Relaxed structures: LiAlPI

Films of LiAlPI with (11-20) faces were cut to different thicknesses. Each has the bulk's composition, and bare surfaces. Indices refer to the conventional cell of the ordered crystal (R3m). The in-plane lattice was held at the bulk's, and all atoms relaxed.

LiAlPI (R3m), relaxed in LDA (GPAW):
{"group": "R3m", "cell": {"a": 4.192, "c": 19.438}, "sites": [["Al", "3a", 0, 0, 0.4713], ["I", "3a", 0, 0, 0.8849], ["Li", "3a", 0, 0, 0.0325], ["P", "3a", 0, 0, 0.3613]]}

The (11-20) surface of LiAlPI (R3m), 4.2 Å film, relaxed in LDA (GPAW) (doubtful: the cells may differ in a second way, such as a distortion that only some of them made, so their differences needn't come from the stated change):
8
Lattice="6.9166 -0.0018 0 -2.5393 6.8028 0 0 0 15.0896" pbc="T T F"
I 0.603 4.742 5.251
Li 5.427 3.598 6.474
P 5.051 1.203 7.015
Al 2.227 5.758 6.955
Al 3.496 2.357 8.135
P 3.782 4.604 8.075
Li 6.696 0.197 8.615
I 1.872 1.341 9.838

The (11-20) surface of LiAlPI (R3m), 6.3 Å film, relaxed in LDA (GPAW) (doubtful: the cells may differ in a second way, such as a distortion that only some of them made, so their differences needn't come from the stated change):
12
Lattice="6.9166 -0.0018 0 -2.5393 6.8028 0 0 0 17.1792" pbc="T T F"
P 5.837 1.539 6.215
Li 3.635 0.653 6.301
I 0.861 4.669 6.509
Al 3.703 6.453 7.118
I 2.224 1.431 8.59
Li 5.54 2.217 8.59
Al 2.223 4.031 8.59
P 4.4 4.794 8.59
Al 3.703 6.453 10.061
I 0.861 4.669 10.67
Li 3.635 0.653 10.879
P 5.837 1.539 10.964
